Relaxed structures: Nb2GaC

Biaxial strain was applied to Nb2GaC in the (11-20) plane. Positive strain is tensile. The atoms and the rest of the lattice relaxed, so that the only stress is the imposed one.

Nb2GaC (P63/mmc), relaxed in WC (GPAW):
{"group": "P6_3/mmc", "cell": {"a": 3.119, "c": 13.475}, "sites": [["C", "2a", 0, 0, 0], ["Ga", "2c", "1/3", "2/3", 0.25], ["Nb", "4f", "1/3", "2/3", 0.5898]]}

Nb2GaC (P63/mmc), -1.2% biaxial strain in the (11-20) plane, relaxed in r2SCAN (our DFT code):
{"group": "Cmcm", "cell": {"a": 3.167, "b": 5.369, "c": 13.39}, "sites": [["C", "4a", 0, 0, 0], ["Ga", "4c", 0, 0.3289, 0.75], ["Nb", "8f", 0, 0.3341, 0.0908]]}

Nb2GaC (P63/mmc), -1.2% biaxial strain in the (11-20) plane, relaxed in PBEsol (our DFT code):
{"group": "Cmcm", "cell": {"a": 3.146, "b": 5.335, "c": 13.306}, "sites": [["C", "4a", 0, 0, 0], ["Ga", "4c", 0, 0.3287, 0.75], ["Nb", "8f", 0, 0.3343, 0.0905]]}

Nb2GaC (P63/mmc), -1.2% biaxial strain in the (11-20) plane, relaxed in r2SCAN+D3(BJ)-ATM (our DFT code):
{"group": "Cmcm", "cell": {"a": 3.159, "b": 5.353, "c": 13.354}, "sites": [["C", "4a", 0, 0, 0], ["Ga", "4c", 0, 0.3287, 0.75], ["Nb", "8f", 0, 0.3342, 0.0911]]}

Nb2GaC (P63/mmc), +1.2% biaxial strain in the (11-20) plane, relaxed in r2SCAN (our DFT code):
{"group": "Cmcm", "cell": {"a": 3.111, "b": 5.5, "c": 13.715}, "sites": [["C", "4a", 0, 0, 0], ["Ga", "4c", 0, 0.337, 0.25], ["Nb", "8f", 0, 0.3327, 0.5896]]}

Nb2GaC (P63/mmc), +1.2% biaxial strain in the (11-20) plane, relaxed in PBEsol (our DFT code):
{"group": "Cmcm", "cell": {"a": 3.092, "b": 5.465, "c": 13.63}, "sites": [["C", "4a", 0, 0, 0], ["Ga", "4c", 0, 0.3373, 0.25], ["Nb", "8f", 0, 0.3325, 0.5893]]}

Nb2GaC (P63/mmc), +1.2% biaxial strain in the (11-20) plane, relaxed in r2SCAN+D3(BJ)-ATM (our DFT code):
{"group": "Cmcm", "cell": {"a": 3.101, "b": 5.484, "c": 13.679}, "sites": [["C", "4a", 0, 0, 0], ["Ga", "4c", 0, 0.3372, 0.25], ["Nb", "8f", 0, 0.3327, 0.59]]}

Nb2GaC (P63/mmc), +2.4% biaxial strain in the (11-20) plane, relaxed in r2SCAN (our DFT code):
{"group": "Cmcm", "cell": {"a": 3.086, "b": 5.565, "c": 13.878}, "sites": [["C", "4a", 0, 0, 0], ["Ga", "4c", 0, 0.3398, 0.25], ["Nb", "8f", 0, 0.3322, 0.5891]]}

Nb2GaC (P63/mmc), +2.4% biaxial strain in the (11-20) plane, relaxed in PBEsol (our DFT code):
{"group": "Cmcm", "cell": {"a": 3.069, "b": 5.53, "c": 13.791}, "sites": [["C", "4a", 0, 0, 0], ["Ga", "4c", 0, 0.3402, 0.25], ["Nb", "8f", 0, 0.3319, 0.5887]]}

Nb2GaC (P63/mmc), +2.4% biaxial strain in the (11-20) plane, relaxed in WC (GPAW):
{"group": "Cmcm", "cell": {"a": 3.069, "b": 5.532, "c": 13.797}, "sites": [["C", "4a", 0, 0, 0], ["Ga", "4c", 0, 0.34, 0.25], ["Nb", "8f", 0, 0.3318, 0.5886]]}

Nb2GaC (P63/mmc), +2.4% biaxial strain in the (11-20) plane, relaxed in OFR2 (VASP):
{"group": "Cmcm", "cell": {"a": 3.076, "b": 5.548, "c": 13.78}, "sites": [["C", "4a", 0, 0, 0], ["Ga", "4c", 0, 0.3403, 0.25], ["Nb", "8f", 0, 0.3318, 0.5896]]}

Nb2GaC (P63/mmc), +2.4% biaxial strain in the (11-20) plane, relaxed in r2SCAN+D3(BJ)-ATM (our DFT code):
{"group": "Cmcm", "cell": {"a": 3.075, "b": 5.549, "c": 13.841}, "sites": [["C", "4a", 0, 0, 0], ["Ga", "4c", 0, 0.3402, 0.25], ["Nb", "8f", 0, 0.332, 0.5894]]}

Nb2GaC (P63/mmc), +2.4% biaxial strain in the (11-20) plane, relaxed in HSE06 (our DFT code):
{"group": "Cmcm", "cell": {"a": 3.074, "b": 5.529, "c": 13.91}, "sites": [["C", "4a", 0, 0, 0], ["Ga", "4c", 0, 0.3387, 0.25], ["Nb", "8f", 0, 0.3321, 0.5879]]}

Nb2GaC (P63/mmc), +2.4% biaxial strain in the (11-20) plane, other dimensions held, relaxed in r2SCAN (our DFT code):
{"group": "Cmcm", "cell": {"a": 3.138, "b": 5.565, "c": 13.878}, "sites": [["C", "4a", 0, 0, 0], ["Ga", "4c", 0, 0.3369, 0.25], ["Nb", "8f", 0, 0.3328, 0.5884]]}

Nb2GaC (P63/mmc), +2.4% biaxial strain in the (11-20) plane, other dimensions held, relaxed in PBEsol (our DFT code):
{"group": "Cmcm", "cell": {"a": 3.118, "b": 5.53, "c": 13.791}, "sites": [["C", "4a", 0, 0, 0], ["Ga", "4c", 0, 0.3373, 0.25], ["Nb", "8f", 0, 0.3326, 0.588]]}

Nb2GaC (P63/mmc), +2.4% biaxial strain in the (11-20) plane, other dimensions held, relaxed in r2SCAN+D3(BJ)-ATM (our DFT code):
{"group": "Cmcm", "cell": {"a": 3.128, "b": 5.549, "c": 13.841}, "sites": [["C", "4a", 0, 0, 0], ["Ga", "4c", 0, 0.3371, 0.25], ["Nb", "8f", 0, 0.3328, 0.5887]]}
